Relaxed structures: InAlSb2

A uniaxial stress strained InAlSb2 along [11-20]. Positive strain is tensile. Indices refer to the conventional cell of the ordered crystal (R3m). On the cubic axes of the simpler crystal in which Al and In aren't told apart, [11-20] is of the type <110>. The atoms and the rest of the lattice relaxed, so that the only stress is the imposed one.

InAlSb2 (R3m), relaxed in optB86b-vdW (VASP):
{"group": "R3m", "cell": {"a": 4.515, "c": 44.253}, "sites": [["Al", "3a", 0, 0, 0.4355], ["Al", "3a", 0, 0, 0.6892], ["In", "3a", 0, 0, 0.1859], ["In", "3a", 0, 0, 0.9397], ["Sb", "3a", 0, 0, 0.004], ["Sb", "3a", 0, 0, 0.2498], ["Sb", "3a", 0, 0, 0.496], ["Sb", "3a", 0, 0, 0.7501]]}

InAlSb2 (R3m), -0.8% uniaxial strain along [11-20], relaxed in HSE06 (our DFT code):
{"group": "Cm", "cell": {"a": 7.802, "b": 4.457, "c": 14.941, "beta": 99.84}, "sites": [["Al", "2a", 0.0641, 0.5, 0.6932], ["Al", "2a", 0.3105, 0, 0.932], ["In", "2a", 0.0598, 0, 0.1809], ["In", "2a", 0.3135, 0.5, 0.4423], ["Sb", "2a", 0.0044, 0.5, 0.5122], ["Sb", "2a", 0.2504, 0, 0.75], ["Sb", "2a", 0.2507, 0.5, 0.2509], ["Sb", "2a", 0.4966, 0.5, 0.9885]]}

InAlSb2 (R3m), -0.8% uniaxial strain along [11-20], relaxed in PBEsol (our DFT code):
{"group": "Cm", "cell": {"a": 7.784, "b": 4.446, "c": 14.87, "beta": 99.86}, "sites": [["Al", "2a", 0.0641, 0.5, 0.6934], ["Al", "2a", 0.3106, 0, 0.9324], ["In", "2a", 0.0598, 0, 0.1809], ["In", "2a", 0.3134, 0.5, 0.4422], ["Sb", "2a", 0.0044, 0.5, 0.512], ["Sb", "2a", 0.2503, 0, 0.7498], ["Sb", "2a", 0.2507, 0.5, 0.2508], ["Sb", "2a", 0.4967, 0.5, 0.9885]]}

InAlSb2 (R3m), -0.8% uniaxial strain along [11-20], relaxed in r2SCAN (our DFT code):
{"group": "Cm", "cell": {"a": 7.815, "b": 4.464, "c": 14.95, "beta": 99.85}, "sites": [["Al", "2a", 0.0641, 0.5, 0.6933], ["Al", "2a", 0.3105, 0, 0.9321], ["In", "2a", 0.0598, 0, 0.1809], ["In", "2a", 0.3135, 0.5, 0.4423], ["Sb", "2a", 0.0045, 0.5, 0.5123], ["Sb", "2a", 0.2504, 0, 0.75], ["Sb", "2a", 0.2507, 0.5, 0.2509], ["Sb", "2a", 0.4966, 0.5, 0.9883]]}

InAlSb2 (R3m), +0.8% uniaxial strain along [11-20], relaxed in HSE06 (our DFT code):
{"group": "Cm", "cell": {"a": 7.762, "b": 4.529, "c": 14.913, "beta": 100.18}, "sites": [["Al", "2a", 0.0647, 0.5, 0.6934], ["Al", "2a", 0.311, 0, 0.9323], ["In", "2a", 0.061, 0, 0.1814], ["In", "2a", 0.3148, 0.5, 0.4426], ["Sb", "2a", 0.0036, 0.5, 0.5118], ["Sb", "2a", 0.2495, 0, 0.7497], ["Sb", "2a", 0.2498, 0.5, 0.2506], ["Sb", "2a", 0.4957, 0.5, 0.9883]]}

InAlSb2 (R3m), +0.8% uniaxial strain along [11-20], relaxed in PBEsol (our DFT code):
{"group": "Cm", "cell": {"a": 7.742, "b": 4.518, "c": 14.84, "beta": 100.21}, "sites": [["Al", "2a", 0.065, 0.5, 0.6936], ["Al", "2a", 0.3111, 0, 0.9326], ["In", "2a", 0.061, 0, 0.1814], ["In", "2a", 0.3148, 0.5, 0.4426], ["Sb", "2a", 0.0035, 0.5, 0.5116], ["Sb", "2a", 0.2495, 0, 0.7495], ["Sb", "2a", 0.2496, 0.5, 0.2504], ["Sb", "2a", 0.4955, 0.5, 0.9882]]}

InAlSb2 (R3m), +0.8% uniaxial strain along [11-20], relaxed in r2SCAN (our DFT code):
{"group": "Cm", "cell": {"a": 7.774, "b": 4.536, "c": 14.923, "beta": 100.19}, "sites": [["Al", "2a", 0.189, 0.5, 0.0676], ["Al", "2a", 0.4352, 0, 0.3066], ["In", "2a", 0.1852, 0, 0.5573], ["In", "2a", 0.439, 0.5, 0.8187], ["Sb", "2a", 0.0045, 0, 0.0119], ["Sb", "2a", 0.2503, 0, 0.7495], ["Sb", "2a", 0.2505, 0.5, 0.2504], ["Sb", "2a", 0.4964, 0, 0.4881]]}

InAlSb2 (R3m), +1.6% uniaxial strain along [11-20], relaxed in HSE06 (our DFT code):
{"group": "Cm", "cell": {"a": 7.742, "b": 4.565, "c": 14.9, "beta": 100.35}, "sites": [["Al", "2a", 0.1888, 0.5, 0.0676], ["Al", "2a", 0.435, 0, 0.3065], ["In", "2a", 0.1845, 0, 0.5572], ["In", "2a", 0.4384, 0.5, 0.8184], ["Sb", "2a", 0.0048, 0, 0.0118], ["Sb", "2a", 0.2507, 0, 0.7496], ["Sb", "2a", 0.251, 0.5, 0.2505], ["Sb", "2a", 0.4969, 0, 0.4884]]}

InAlSb2 (R3m), +1.6% uniaxial strain along [11-20], relaxed in PBEsol (our DFT code):
{"group": "Cm", "cell": {"a": 7.72, "b": 4.554, "c": 14.826, "beta": 100.39}, "sites": [["Al", "2a", 0.0654, 0.5, 0.6937], ["Al", "2a", 0.3114, 0, 0.9328], ["In", "2a", 0.0615, 0, 0.1816], ["In", "2a", 0.3155, 0.5, 0.4428], ["Sb", "2a", 0.003, 0.5, 0.5114], ["Sb", "2a", 0.2491, 0.5, 0.2503], ["Sb", "2a", 0.2491, 0, 0.7493], ["Sb", "2a", 0.495, 0.5, 0.988]]}

InAlSb2 (R3m), +1.6% uniaxial strain along [11-20], relaxed in r2SCAN (our DFT code):
{"group": "Cm", "cell": {"a": 7.753, "b": 4.572, "c": 14.909, "beta": 100.37}, "sites": [["Al", "2a", 0.1888, 0.5, 0.0675], ["Al", "2a", 0.4348, 0, 0.3065], ["In", "2a", 0.1845, 0, 0.5572], ["In", "2a", 0.4384, 0.5, 0.8184], ["Sb", "2a", 0.005, 0, 0.012], ["Sb", "2a", 0.2508, 0, 0.7496], ["Sb", "2a", 0.2509, 0.5, 0.2505], ["Sb", "2a", 0.4968, 0, 0.4883]]}

InAlSb2 (R3m), +1.6% uniaxial strain along [11-20], relaxed in optB86b-vdW (VASP):
{"group": "Cm", "cell": {"a": 7.776, "b": 4.587, "c": 14.952, "beta": 100.39}, "sites": [["Al", "2a", 0.0654, 0.5, 0.6938], ["Al", "2a", 0.3113, 0, 0.9326], ["In", "2a", 0.0613, 0, 0.1814], ["In", "2a", 0.3156, 0.5, 0.4428], ["Sb", "2a", 0.0032, 0.5, 0.5117], ["Sb", "2a", 0.249, 0.5, 0.2503], ["Sb", "2a", 0.2492, 0, 0.7494], ["Sb", "2a", 0.495, 0.5, 0.9878]]}

InAlSb2 (R3m), +1.6% uniaxial strain along [11-20], relaxed in LDA (CP2K):
{"group": "Cm", "cell": {"a": 7.654, "b": 4.514, "c": 14.699, "beta": 100.38}, "sites": [["Al", "2a", 0.0653, 0.5, 0.6936], ["Al", "2a", 0.3113, 0, 0.9327], ["In", "2a", 0.0615, 0, 0.1817], ["In", "2a", 0.3155, 0.5, 0.4427], ["Sb", "2a", 0.0031, 0.5, 0.5115], ["Sb", "2a", 0.2491, 0.5, 0.2503], ["Sb", "2a", 0.2491, 0, 0.7495], ["Sb", "2a", 0.4951, 0.5, 0.988]]}

InAlSb2 (R3m), +1.6% uniaxial strain along [11-20], other dimensions held, relaxed in HSE06 (our DFT code):
{"group": "Cm", "cell": {"a": 7.782, "b": 4.565, "c": 14.926, "beta": 100.01}, "sites": [["Al", "2a", 0.189, 0.5, 0.0677], ["Al", "2a", 0.435, 0, 0.3067], ["In", "2a", 0.1843, 0, 0.5571], ["In", "2a", 0.4385, 0.5, 0.8183], ["Sb", "2a", 0.0049, 0, 0.0117], ["Sb", "2a", 0.2507, 0, 0.7496], ["Sb", "2a", 0.2508, 0.5, 0.2505], ["Sb", "2a", 0.4967, 0, 0.4885]]}

InAlSb2 (R3m), +1.6% uniaxial strain along [11-20], other dimensions held, relaxed in PBEsol (our DFT code):
{"group": "Cm", "cell": {"a": 7.763, "b": 4.554, "c": 14.855, "beta": 100.03}, "sites": [["Al", "2a", 0.1888, 0.5, 0.0673], ["Al", "2a", 0.4347, 0, 0.3064], ["In", "2a", 0.1843, 0, 0.5572], ["In", "2a", 0.4386, 0.5, 0.8183], ["Sb", "2a", 0.005, 0, 0.0119], ["Sb", "2a", 0.2508, 0.5, 0.2506], ["Sb", "2a", 0.2509, 0, 0.7497], ["Sb", "2a", 0.4967, 0, 0.4886]]}

InAlSb2 (R3m), +1.6% uniaxial strain along [11-20], other dimensions held, relaxed in r2SCAN (our DFT code):
{"group": "Cm", "cell": {"a": 7.795, "b": 4.572, "c": 14.937, "beta": 100.02}, "sites": [["Al", "2a", 0.1891, 0.5, 0.0676], ["Al", "2a", 0.4349, 0, 0.3066], ["In", "2a", 0.1843, 0, 0.5571], ["In", "2a", 0.4386, 0.5, 0.8184], ["Sb", "2a", 0.0051, 0, 0.0119], ["Sb", "2a", 0.2508, 0.5, 0.2505], ["Sb", "2a", 0.2508, 0, 0.7496], ["Sb", "2a", 0.4966, 0, 0.4883]]}
